Relaxed structures: SnGe6Si3

One point defect at a time was put into SnGe6Si3: Ge vacancy (site 4 of 6); Sn-on-Ge antisite (site 6 of 6); O interstitial. The perfect cell has 30 atoms. Its lattice was held, and the atoms relaxed.

SnGe6Si3 (R3m), relaxed in r2SCAN:
{"group": "R3m", "cell": {"a": 4.021, "c": 49.428}, "sites": [["Ge", "3a", 0, 0, 0.1519], ["Ge", "3a", 0, 0, 0.5972], ["Ge", "3a", 0, 0, 0.7522], ["Ge", "3a", 0, 0, 0.802], ["Ge", "3a", 0, 0, 0.9471], ["Ge", "3a", 0, 0, 0.9964], ["Si", "3a", 0, 0, 0.2006], ["Si", "3a", 0, 0, 0.4034], ["Si", "3a", 0, 0, 0.5485], ["Sn", "3a", 0, 0, 0.3508]]}

SnGe6Si3 (started in R3m), relaxed in PBE (doubtful: it relaxed to a cell whose proportions differ from the given one's by over 8%):
{"group": "Cm", "cell": {"a": 7.044, "b": 4.067, "c": 16.841, "beta": 98.01}, "sites": [["Ge", "2a", 0.0036, 0, 0.011], ["Ge", "2a", 0.0531, 0, 0.1593], ["Ge", "2a", 0.1979, 0, 0.5937], ["Ge", "2a", 0.2478, 0, 0.7434], ["Ge", "2a", 0.348, 0.5, 0.5439], ["Ge", "2a", 0.4031, 0, 0.2092], ["Si", "2a", 0.0966, 0.5, 0.7896], ["Si", "2a", 0.2993, 0.5, 0.398], ["Si", "2a", 0.4517, 0, 0.3552], ["Sn", "2a", 0.1488, 0.5, 0.9467]]}

A neutral Ge vacancy (site 4 of 6) in SnGe6Si3 (R3m), 30-atom cell, relaxed in r2SCAN:
29
Lattice="6.0319 -3.4825 0 6.0319 3.4825 0 -2.0106 1.1608 16.4761" pbc="T T T"
Sn 2.017 -1.165 0.908
Sn 6.031 -1.151 0.921
Sn 4.012 2.317 0.921
Si 2.016 -1.164 3.534
Si 6.031 -1.153 3.542
Si 4.014 2.319 3.542
Ge 4.044 -2.335 4.333
Ge 1.983 1.145 4.335
Ge 6.032 1.193 4.335
Ge 4.242 -2.449 6.84
Ge 1.783 1.027 6.844
Ge 6.034 1.424 6.844
Ge 4.021 0.002 7.444
Ge 8.041 -0.001 7.444
Si 0.004 -0.002 9.74
Si 4.024 -0.001 9.852
Si 8.045 -0.002 9.852
Si 2 -1.155 10.533
Si 6.033 -1.179 10.533
Si 4.038 2.329 10.533
Ge 1.995 -1.152 12.968
Ge 6.031 -1.183 12.968
Ge 4.04 2.334 12.968
Ge 4.015 -2.318 13.821
Ge 2.017 1.164 13.809
Ge 6.032 1.154 13.809
Ge 4.015 -2.318 16.284
Ge 2.015 1.163 16.263
Ge 6.032 1.155 16.263

A neutral Ge vacancy (site 4 of 6) in SnGe6Si3 (R3m), 30-atom cell, relaxed in PBE (doubtful: it relaxed to a cell whose proportions differ from the given one's by over 8%):
29
Lattice="6.1001 -3.5219 0 6.1001 3.5219 0 -2.0334 1.174 16.6765" pbc="T T T"
Sn 2.043 -1.179 0.94
Sn 6.1 -1.162 0.953
Sn 4.056 2.342 0.953
Si 2.042 -1.179 3.593
Si 6.101 -1.168 3.6
Si 4.062 2.344 3.6
Ge 4.093 -2.363 4.405
Ge 2.008 1.156 4.403
Ge 6.103 1.205 4.403
Ge 4.342 -2.507 6.956
Ge 1.755 1.006 6.952
Ge 6.107 1.499 6.952
Ge 4.069 0.004 7.521
Ge 8.132 -0.004 7.521
Si -0.002 0.001 9.849
Si 4.067 0.001 9.959
Si 8.132 -0.001 9.959
Si 2.021 -1.167 10.641
Si 6.098 -1.188 10.643
Si 4.078 2.357 10.643
Ge 2.016 -1.164 13.102
Ge 6.097 -1.197 13.103
Ge 4.085 2.362 13.103
Ge 4.058 -2.343 13.978
Ge 2.04 1.178 13.963
Ge 6.099 1.166 13.963
Ge 4.06 -2.344 16.48
Ge 2.038 1.176 16.455
Ge 6.101 1.168 16.455

A neutral Sn-on-Ge antisite (site 6 of 6) in SnGe6Si3 (R3m), 30-atom cell, relaxed in r2SCAN:
30
Lattice="6.0319 -3.4825 0 6.0319 3.4825 0 -2.0106 1.1608 16.4761" pbc="T T T"
Sn 5.998 -1.181 0.899
Sn 2.011 -1.122 0.899
Sn 4.053 2.303 0.9
Si 6.019 -1.17 3.484
Si 2.012 -1.145 3.484
Si 4.033 2.315 3.485
Ge 2.011 1.169 4.242
Ge 6.039 1.157 4.231
Ge 10.047 1.157 4.242
Ge 2.011 1.166 6.694
Ge 6.036 1.158 6.677
Ge 10.049 1.158 6.694
Ge 4.028 0.004 7.49
Ge 8.036 0.004 7.502
Ge 6.032 3.475 7.49
Si 4.027 0.003 9.889
Si 8.036 0.004 9.897
Si 6.032 3.476 9.889
Si 2.025 -1.152 10.601
Si 6.031 -1.178 10.601
Si 4.008 2.329 10.6
Ge 6.031 -1.269 12.994
Ge 2.104 -1.106 12.994
Ge 3.929 2.375 12.994
Ge 2.011 1.161 13.846
Ge 10.053 1.16 13.846
Sn 6.032 1.161 13.892
Ge 2.011 1.162 16.286
Ge 10.053 1.16 16.286
Ge 6.031 1.161 16.467

A neutral Sn-on-Ge antisite (site 6 of 6) in SnGe6Si3 (R3m), 30-atom cell, relaxed in PBE (doubtful: it relaxed to a cell whose proportions differ from the given one's by over 8%):
30
Lattice="6.1001 -3.5219 0 6.1001 3.5219 0 -2.0334 1.174 16.6765" pbc="T T T"
Sn 6.067 -1.195 0.923
Sn 2.035 -1.135 0.923
Sn 4.099 2.329 0.924
Si 2.035 -1.158 3.532
Si 6.087 -1.183 3.532
Si 4.078 2.341 3.533
Ge 2.033 1.182 4.294
Ge 6.107 1.17 4.282
Ge 10.16 1.17 4.294
Ge 2.033 1.179 6.781
Ge 6.105 1.171 6.764
Ge 10.162 1.171 6.781
Ge 4.073 0.004 7.589
Ge 8.127 0.004 7.601
Ge 6.1 3.515 7.589
Si 4.072 0.003 10.013
Si 8.128 0.003 10.021
Si 6.1 3.515 10.013
Si 2.047 -1.165 10.719
Si 6.099 -1.19 10.719
Si 4.054 2.355 10.718
Ge 6.099 -1.281 13.138
Ge 2.126 -1.12 13.138
Ge 3.975 2.401 13.137
Ge 2.033 1.175 14.007
Ge 10.166 1.173 14.007
Sn 6.1 1.174 14.053
Ge 2.035 1.175 16.484
Ge 10.167 1.173 16.484
Ge 6.1 1.174 16.662

A neutral O interstitial in SnGe6Si3 (R3m), 30-atom cell, relaxed in r2SCAN:
31
Lattice="6.0319 -3.4825 0 6.0319 3.4825 0 -2.0106 1.1608 16.4761" pbc="T T T"
Sn 1.945 -1.122 0.805
Sn 5.969 -1.124 0.834
Sn 3.954 2.359 0.805
Si 5.629 -0.928 3.393
Si 7.878 2.326 3.393
Si 3.935 2.462 3.393
Ge 9.814 1.232 4.179
Ge 5.851 1.332 4.179
O 6.766 -1.585 4.327
Ge 2.28 1.005 4.367
Ge 4.064 -2.338 6.639
Ge 6.067 1.132 6.639
Ge 2.157 1.077 6.789
Ge 0.054 -0.03 7.454
Ge 8.096 -0.032 7.454
Ge 4.133 -0.064 7.568
Si 0.012 -0.006 9.87
Si 4.063 -0.024 9.945
Si 8.053 -0.007 9.87
Si 6.061 -1.178 10.625
Si 4.033 2.318 10.598
Si 8.051 2.313 10.598
Ge 6.025 -1.157 13.02
Ge 4.002 2.336 13.005
Ge 8.021 2.331 13.005
Ge 4 -2.305 13.818
Ge 1.992 1.171 13.826
Ge 6.007 1.171 13.818
Ge 3.959 -2.28 16.249
Ge 5.964 1.194 16.249
Ge 1.962 1.189 16.253

A neutral O interstitial in SnGe6Si3 (R3m), 30-atom cell, relaxed in PBE (doubtful: it relaxed to a cell whose proportions differ from the given one's by over 8%):
31
Lattice="6.1001 -3.5219 0 6.1001 3.5219 0 -2.0334 1.174 16.6765" pbc="T T T"
Sn 1.965 -1.133 0.825
Sn 3.997 2.387 0.825
Sn 6.031 -1.134 0.853
Si 5.697 -0.941 3.439
Si 7.974 2.347 3.437
Si 3.988 2.486 3.437
Ge 9.932 1.242 4.233
Ge 5.924 1.343 4.233
O 6.85 -1.607 4.372
Ge 2.32 1.008 4.423
Ge 4.107 -2.365 6.729
Ge 6.135 1.147 6.729
Ge 2.176 1.092 6.879
Ge 0.052 -0.03 7.558
Ge 8.185 -0.03 7.558
Ge 4.177 -0.064 7.668
Si 0.011 -0.005 9.997
Si 8.143 -0.007 9.997
Si 4.106 -0.023 10.069
Si 6.127 -1.19 10.745
Si 4.078 2.345 10.718
Si 8.142 2.34 10.718
Ge 4.046 2.363 13.149
Ge 8.11 2.358 13.149
Ge 6.091 -1.169 13.163
Ge 4.044 -2.331 13.976
Ge 2.013 1.186 13.982
Ge 6.074 1.185 13.976
Ge 4 -2.303 16.443
Ge 1.98 1.205 16.443
Ge 6.027 1.209 16.443
